Relaxed structures: MgAg2SnS4

In MgAg2SnS4, every Ag atom was replaced by Cu or Au. Each began in the structure of MgAg2SnS4, and the atoms and the lattice relaxed within its symmetry.

MgAu2SnS4 (I-4), held on the lattice of MgAg2SnS4, relaxed in PBEsol (VASP):
{"group": "I-4", "cell": {"a": 5.741, "c": 11.26}, "sites": [["Au", "2a", 0, 0, 0], ["Au", "2c", 0, 0.5, 0.25], ["Mg", "2d", 0, 0.5, 0.75], ["S", "8g", 0.2463, 0.752, 0.6248], ["Sn", "2b", 0, 0, 0.5]]}
